Computed properties of MgCu4Tl (F-43m)

This crystal was derived from MgCu4In (F-43m) by replacing In by Tl.

How was it computed?
The geometry is from r2SCAN (our DFT code, 500 eV cutoff) under symmetry constraints. Values from the hybrid HSE06 (our DFT code), PBEsol (our DFT code) and the machine-learned potential PET-OMat-S follow a separate relaxation.

Computing times, on virtual CPUs of a shared AMD EPYC server
Method | k-points | One run
r2SCAN (our DFT code) | 10×10×10 | 41 s on 1 CPU
r2SCAN (VASP) | 10×10×10 | not given
PBEsol (our DFT code) | 10×10×10 | 29 s on 1 CPU
r2SCAN+SOC (our DFT code) | 10×10×10 | 76 s on 1 CPU
HSE06 (our DFT code) | 8×8×8 | 37 s on 6 CPUs
PET-OMat-S | n/a | under 1 s on 1 CPU
One run is the wall time to compute the 6-atom cell from scratch, at fixed geometry with those k-points, plus any analysis of its bands, orbitals and charges, which differs between methods.

HSE06 tends to make a metal's bands too wide and its moments too large, so a GGA is often nearer to measurement. The density of states is a broadened average over interpolated bands, and can be 20% or more from the value at the Fermi level itself.

What does the calculation predict?
Property | Method and value
Formation energy (eV/atom) | r2SCAN gives 0.007, HSE06 gives −0.038, PBEsol gives −0.016, PET-OMat-S gives −0.001
Volume per atom (Å³) | r2SCAN gives 14.54, HSE06 gives 15.07, PBEsol gives 14.34, PET-OMat-S gives 15.08
Bulk modulus (GPa) | HSE06 gives 87, PBEsol gives 109, PET-OMat-S gives 83
Density of states at E_F (states/eV per atom) | r2SCAN gives 0.43, HSE06 gives 0.38, PBEsol gives 0.44
Shear modulus (GPa) | PBEsol gives 31, PET-OMat-S gives 30
Debye temperature from elasticity (K) | PBEsol gives 251, PET-OMat-S gives 248
Highest phonon at Γ (cm⁻¹) | r2SCAN gives 290, HSE06 gives 273, PBEsol gives 298, PET-OMat-S gives 275

It has no band gap in r2SCAN. It has none in HSE06 either.

What is known of its stability?
At 0 K, r2SCAN finds no imaginary vibration at the zone centre.

Where are the atoms?
The crystal is cubic (F-43m). Its primitive cell in extended XYZ format, in Å:
6
Lattice="0 3.5198 3.5198 3.5198 0 3.5198 3.5198 3.5198 0" pbc="T T T"
Mg 0 0 0
Cu 4.404 2.636 4.404
Cu 4.404 4.404 2.636
Cu 2.636 2.636 2.636
Cu 2.636 4.404 4.404
Tl 5.28 5.28 5.28